Be2SnSiAs4 (I-4)

The starting structure is a calculated one from the Open Quantum Materials Database.

r2SCAN: meta-GGA DFT (VASP), gave the structure
HSE06: hybrid DFT (VASP), relaxed for itself
PBEsol: plane-wave DFT (VASP), relaxed for itself
PET-MAD-S 1.6: machine-learned potential, relaxed for itself

Computing times, on virtual CPUs of a shared Intel Xeon server
Method | k-points | One run
r2SCAN (VASP) | 7×7×7 | 4.5 min on 1 CPU
PBEsol (VASP) | 7×7×7 | 1.9 min on 1 CPU
r2SCAN+SOC (VASP) | 7×7×7 | 15 min on 2 CPUs
MS1 (VASP) | 7×7×7 | 4.4 min on 1 CPU
HSE06 (VASP) | 3×3×3 | 2.2 min on 6 CPUs
PBEsol0 (VASP) | 3×3×3 | 1.8 min on 8 CPUs
PET-MAD-S 1.6 | n/a | under 1 s on 1 CPU
One run is the wall time to compute the 8-atom cell from scratch, at fixed geometry with those k-points, plus any analysis of its bands, orbitals and charges, which differs between methods. Semilocal runs correct the energies, forces and stresses of HSE06 (VASP) and PBEsol0 (VASP) for a coarse k-mesh, and a single run's time leaves them out.

The HSE06 k-mesh is coarse, which can put its gap about 0.05 eV off.

The crystal is tetragonal, I-4 (No. 82), with a = 5.477 Å, c = 10.982 Å. Its sites are Be 2a (0, 0, 0), 2d (1/2, 0, 1/4); Si 2c (0, 1/2, 1/4); As 8g (0.284, 0.270, 0.3678); Sn 2b (0, 0, 1/2). Be has 4 As at 2.26 to 2.30 Å; Si has 4 As at 2.38 Å; Sn has 4 As at 2.59 Å.

At 0 K, PBEsol finds no imaginary vibration at the zone centre.

Property | r2SCAN | HSE06 | PBEsol | PET-MAD-S 1.6
Band gap (eV) | 0.95 | 1.35 | 0.55 | n/a
Formation energy (eV/atom) | −0.264 | −0.278 | −0.169 | −0.261
Volume per atom (Å³) | 20.59 | 20.39 | 20.36 | 20.56
Bulk modulus (GPa) | 75 | n/a | 74 | 70
Harmonic-mean electron mass (m_e) | 0.297 | 0.294 | n/a | n/a
Harmonic-mean hole mass (m_e) | 0.20 | 0.21 | n/a | n/a
Shear modulus (GPa) | 53 | n/a | 49 | 49
Debye temperature from elasticity (K) | 405 | n/a | 387 | 388

In r2SCAN the gap is indirect; the valence edge is mainly As p; the conduction edge is mainly Sn s and As p. The hybrid PBEsol0 in the program VASP disagrees on the band gap, giving 1.89 eV.